Relaxed structures: BaCu3O4

In BaCu3O4, a fraction x of the Ba atoms was replaced by Sr. Every composition used one cell of 16 atoms with 2 of these sites, and the atoms and the lattice relaxed.

BaCu3O4 (Cmmm), spin-polarized, relaxed in r2SCAN:
{"group": "Cmmm", "cell": {"a": 5.507, "b": 10.975, "c": 3.954}, "sites": [["Ba", "2a", 0, 0, 0], ["Cu", "2c", 0, 0.5, 0.5], ["Cu", "4j", 0, 0.2471, 0.5], ["O", "8q", 0.2424, 0.3721, 0.5]]}

BaSrCu6O8 (Immm), spin-polarized, relaxed in PBEsol (doubtful):
{"group": "Immm", "cell": {"a": 5.452, "b": 7.495, "c": 10.89}, "sites": [["Ba", "2d", 0, 0.5, 0], ["Cu", "4h", 0, 0.2696, 0.5], ["Cu", "8l", 0, 0.2475, 0.2486], ["O", "16o", 0.2475, 0.2634, 0.3721], ["Sr", "2a", 0, 0, 0]]}
